Computed properties of SrMnO2S (P4/mmm)

SrMnO2S was modelled from SrVO2S (P4/mmm; itself made from SrVO3 by substitution) by replacing V by Mn.

VASP relaxed the cell in PBEsol, with PBE PAW potentials (O, S, Mn_pv, Sr_sv), a 520 eV cutoff, Gaussian smearing of 0.1 eV. A copy was also relaxed with the machine-learned potential MACE-MPA-0.

Computing times, on virtual CPUs of a shared server
Method | k-points | One run
PBEsol (VASP) | 9×9×4 | 2.7 min on 4 CPUs
MACE-MPA-0 | n/a | under 1 s on 1 CPU
One run is the wall time to compute the 10-atom cell from scratch, at fixed geometry with those k-points, plus any analysis of its bands, orbitals and charges, which differs between methods.

A machine-learned potential finds that this structure, once disturbed, distorts and gains at least 115 meV per atom. The density of states is a broadened average over interpolated bands, and can be 20% or more from the value at the Fermi level itself. The orbitals' densities at the program's own Fermi level add up to more than the PBEsol density of states. Two such values in three are over 10% too low, and some by half. The formation energy's elemental references include antiferromagnetic fcc Mn and the S8 molecule. Bulk SrMnO2S was computed with one antiparallel order, which can lower its symmetry. At its relaxed geometry under PBEsol, the parallel order ends about 40 meV per magnetic atom lower, so the moment, gap and stability given are not the ground state's.

Property | Method and value
Formation energy (eV/atom) | PBEsol gives −1.662
Volume per atom (Å³) | PBEsol gives 13.87, MACE-MPA-0 gives 15.84
Bulk modulus (GPa) | MACE-MPA-0 gives 94
Density of states within 0.4 eV of E_F (states/eV per atom) | PBEsol gives 0.44

It has no band gap in PBEsol, and the states at the Fermi level are mainly Mn d and O p. Local-orbital PBE in the program CP2K has no result, as it didn't converge within the allowed steps.

At 0 K, MACE-MPA-0 finds it unstable, with imaginary vibration at the zone centre (down to 105i cm⁻¹).

The crystal is tetragonal (P4/mmm). Its 10-atom cell in POSCAR format:
SrMnO2S
1.0
3.9156 0 0
0 3.9156 0
0 0 9.0448
O S Mn Sr
4 2 2 2
Direct
0.5 0 0.25
0 0.5 0.25
0.5 0 0.75
0 0.5 0.75
0.5 0.5 0
0.5 0.5 0.5
0.5 0.5 0.25
0.5 0.5 0.75
0 0 0
0 0 0.5